Relaxed structures: MgYAl

Films of MgYAl with (10-10) faces were cut to different thicknesses. Each has the bulk's composition, and bare surfaces. The in-plane lattice was held at the bulk's, and all atoms relaxed.

MgYAl (P-62m), relaxed in r2SCAN:
{"group": "P-62m", "cell": {"a": 7.359, "c": 4.553}, "sites": [["Al", "1a", 0, 0, 0], ["Al", "2d", "1/3", "2/3", 0.5], ["Mg", "3g", 0, 0.2409, 0.5], ["Y", "3f", 0, 0.5669, 0]]}

MgYAl (P-62m), relaxed in PBEsol:
{"group": "P-62m", "cell": {"a": 7.301, "c": 4.509}, "sites": [["Al", "1a", 0, 0, 0], ["Al", "2d", "1/3", "2/3", 0.5], ["Mg", "3g", 0, 0.2417, 0.5], ["Y", "3f", 0, 0.5672, 0]]}

MgYAl (P-62m), relaxed in r2SCAN+SOC:
{"group": "P-62m", "cell": {"a": 7.358, "c": 4.554}, "sites": [["Al", "1a", 0, 0, 0], ["Al", "2d", "1/3", "2/3", 0.5], ["Mg", "3g", 0, 0.2409, 0.5], ["Y", "3f", 0, 0.5669, 0]]}

The (10-10) surface of MgYAl (P-62m), 6.3 Å film, relaxed in r2SCAN:
9
Lattice="7.3588 0 0 0 4.5534 0 0 0 18.4734" pbc="T T F"
Y 2.006 0 6.797
Al 0.036 2.277 7.227
Mg 4.613 2.277 7.658
Al 3.699 0 9.237
Y 6.762 0 9.237
Mg 1.985 2.277 9.237
Mg 4.613 2.277 10.816
Al 0.036 2.277 11.247
Y 2.006 0 11.677

The (10-10) surface of MgYAl (P-62m), 6.3 Å film, relaxed in PBEsol:
9
Lattice="7.301 0 0 0 4.5085 0 0 0 18.4734" pbc="T T F"
Y 2 0 6.812
Al 0.032 2.254 7.218
Mg 4.57 2.254 7.641
Al 3.674 0 9.237
Y 6.717 0 9.237
Mg 1.957 2.254 9.237
Mg 4.57 2.254 10.832
Al 0.032 2.254 11.255
Y 2 0 11.662

The (10-10) surface of MgYAl (P-62m), 6.3 Å film, relaxed in r2SCAN+SOC:
9
Lattice="7.3582 0 0 0 4.5537 0 0 0 18.4734" pbc="T T F"
Y 2.005 0 6.791
Al 0.037 2.277 7.22
Mg 4.614 2.277 7.658
Al 3.697 0 9.237
Y 6.764 0 9.237
Mg 1.981 2.277 9.237
Mg 4.614 2.277 10.816
Al 0.037 2.277 11.254
Y 2.005 0 11.682

The (10-10) surface of MgYAl (P-62m), 12.6 Å film, relaxed in r2SCAN:
18
Lattice="7.3588 0 0 0 4.5534 0 0 0 24.7959" pbc="T T F"
Y 2.033 0 6.648
Al 0.092 2.277 7.029
Mg 4.627 2.277 7.64
Al 3.675 0 9.231
Y 6.812 0 9.154
Mg 1.909 2.277 9.199
Mg 4.553 2.277 10.748
Al 7.336 2.277 11.331
Y 2.078 0 11.943
Y 5.758 0 12.853
Al 3.657 2.277 13.464
Mg 0.874 2.277 14.048
Y 3.133 0 15.642
Al 7.355 0 15.565
Mg 5.588 2.277 15.597
Mg 0.947 2.277 17.155
Al 3.771 2.277 17.767
Y 5.712 0 18.148

The (10-10) surface of MgYAl (P-62m), 12.6 Å film, relaxed in PBEsol:
18
Lattice="7.301 0 0 0 4.5085 0 0 0 24.7959" pbc="T T F"
Y 2.031 0 6.724
Al 0.088 2.254 7.078
Mg 4.582 2.254 7.652
Y 6.752 0 9.183
Mg 1.889 2.254 9.241
Al 3.654 0 9.27
Mg 4.523 2.254 10.77
Al 7.276 2.254 11.34
Y 2.061 0 11.944
Y 5.712 0 12.852
Al 3.625 2.254 13.456
Mg 0.872 2.254 14.026
Al 0.004 0 15.526
Y 3.102 0 15.613
Mg 5.539 2.254 15.555
Mg 0.931 2.254 17.144
Al 3.738 2.254 17.718
Y 5.681 0 18.072

The (10-10) surface of MgYAl (P-62m), 12.6 Å film, relaxed in r2SCAN+SOC:
18
Lattice="7.3582 0 0 0 4.5537 0 0 0 24.7959" pbc="T T F"
Y 2.033 0 6.651
Al 0.091 2.277 7.035
Mg 4.624 2.277 7.639
Al 3.675 0 9.233
Y 6.811 0 9.155
Mg 1.909 2.277 9.201
Mg 4.553 2.277 10.748
Al 7.336 2.277 11.331
Y 2.079 0 11.943
Y 5.758 0 12.853
Al 3.657 2.277 13.464
Mg 0.874 2.277 14.048
Y 3.132 0 15.641
Al 7.354 0 15.563
Mg 5.589 2.277 15.595
Mg 0.945 2.277 17.157
Al 3.77 2.277 17.761
Y 5.712 0 18.145

The (10-10) surface of MgYAl (P-62m), 19.0 Å film, relaxed in r2SCAN:
27
Lattice="7.3588 0 0 0 4.5534 0 0 0 31.1184" pbc="T T F"
Y 2.044 0 6.613
Al 0.099 2.277 6.996
Mg 4.629 2.277 7.603
Y 6.822 0 9.122
Al 3.676 0 9.203
Mg 1.912 2.277 9.172
Mg 4.554 2.277 10.718
Al 7.338 2.277 11.301
Y 2.076 0 11.916
Y 5.764 0 12.804
Al 3.669 2.277 13.43
Mg 0.877 2.277 14.023
Y 3.168 0 15.559
Al 7.354 0 15.559
Mg 5.579 2.277 15.559
Mg 0.877 2.277 17.095
Al 3.669 2.277 17.689
Y 5.764 0 18.315
Y 2.076 0 19.202
Al 7.338 2.277 19.818
Mg 4.554 2.277 20.401
Al 3.676 0 21.915
Mg 1.912 2.277 21.947
Y 6.822 0 21.996
Mg 4.629 2.277 23.515
Al 0.099 2.277 24.122
Y 2.044 0 24.505

The (10-10) surface of MgYAl (P-62m), 19.0 Å film, relaxed in PBEsol:
27
Lattice="7.301 0 0 0 4.5085 0 0 0 31.1184" pbc="T T F"
Y 2.041 0 6.713
Al 0.096 2.254 7.067
Mg 4.587 2.254 7.644
Y 6.762 0 9.176
Mg 1.892 2.254 9.238
Al 3.656 0 9.266
Mg 4.525 2.254 10.765
Al 7.278 2.254 11.337
Y 2.06 0 11.943
Y 5.719 0 12.83
Al 3.639 2.254 13.448
Mg 0.873 2.254 14.031
Y 3.137 0 15.559
Al 7.296 0 15.559
Mg 5.527 2.254 15.559
Mg 0.873 2.254 17.088
Al 3.639 2.254 17.671
Y 5.719 0 18.288
Y 2.06 0 19.175
Al 7.278 2.254 19.782
Mg 4.525 2.254 20.353
Al 3.656 0 21.852
Y 6.762 0 21.942
Mg 1.892 2.254 21.881
Mg 4.587 2.254 23.475
Al 0.096 2.254 24.051
Y 2.041 0 24.405

The (10-10) surface of MgYAl (P-62m), 19.0 Å film, relaxed in r2SCAN+SOC:
27
Lattice="7.3582 0 0 0 4.5537 0 0 0 31.1184" pbc="T T F"
Y 2.043 0 6.615
Al 0.097 2.277 7
Mg 4.626 2.277 7.602
Y 6.82 0 9.124
Al 3.676 0 9.204
Mg 1.912 2.277 9.172
Mg 4.554 2.277 10.717
Al 7.338 2.277 11.301
Y 2.077 0 11.916
Y 5.765 0 12.803
Al 3.67 2.277 13.43
Mg 0.878 2.277 14.023
Y 3.169 0 15.559
Al 7.354 0 15.559
Mg 5.579 2.277 15.559
Mg 0.878 2.277 17.095
Al 3.67 2.277 17.688
Y 5.765 0 18.316
Y 2.077 0 19.203
Al 7.338 2.277 19.817
Mg 4.554 2.277 20.401
Al 3.676 0 21.914
Mg 1.912 2.277 21.946
Y 6.82 0 21.995
Mg 4.626 2.277 23.517
Al 0.097 2.277 24.118
Y 2.043 0 24.503
